Crystal record: MgGa2GeN4 (I-4)

The starting structure is that of InAlN2 (I-42d), with Al replaced by Ga and In replaced by equal parts of Mg and Ge in one ordered arrangement.

Our DFT code relaxed the cell in PBEsol, with our DFT code's soft PAW datasets, plane waves to 420 eV, Gaussian smearing of 0.02 eV. That geometry also served for the hybrid PBE0@PBE (GPAW) and GLLB-SC (GPAW). A copy was also relaxed with the machine-learned potential PET-MAD-S 1.6.

Band gap (eV): PBEsol gives 1.94, PBE0@PBE gives 3.91, GLLB-SC gives 3.45
Formation energy (eV/atom): PBEsol gives −0.592, PET-MAD-S 1.6 gives −0.685
Volume per atom (Å³): PBEsol gives 11.54, PET-MAD-S 1.6 gives 11.52
Mean static permittivity: PBEsol gives 9.9
Bulk modulus (GPa): PBEsol gives 174, PET-MAD-S 1.6 gives 175
Harmonic-mean electron mass (m_e): PBEsol gives 0.186, GLLB-SC gives 0.216
Harmonic-mean hole mass (m_e): GLLB-SC gives 0.61

In PBEsol the gap is direct; the valence edge is mainly N p; the conduction edge is mainly N s and Ga s.

At 0 K, PBEsol finds no imaginary vibration at the zone centre.

{"space_group": "I-4 (No. 82)", "abc_angstrom": [4.504, 4.504, 9.098], "angles": [90, 90, 90], "sites": [["N", "8g", 0.2483, 0.2319, 0.1317], ["Mg", "2b", 0, 0, 0.5], ["Ga", "2c", 0, 0.5, 0.25], ["Ga", "2a", 0, 0, 0], ["Ge", "2d", 0.5, 0, 0.25]]}

Mg has 4 N at 2.04 Å; Ga has 4 N at 1.94 to 1.97 Å; Ge has 4 N at 1.88 Å.

Computing times, on virtual CPUs of a shared Intel Xeon (Granite Rapids) server
Method | k-points | One run
PBEsol (our DFT code) | 8×8×8 | not given
GLLB-SC (GPAW) | 8×8×8 | 2.6 min on 2 CPUs
PBE0@PBE (GPAW) | 4×4×4 | 3.5 min on 2 CPUs
PET-MAD-S 1.6 | n/a | under 1 s on 1 CPU
One run is the wall time to compute the 8-atom cell from scratch, at fixed geometry with those k-points, plus any analysis of its bands, orbitals and charges, which differs between methods.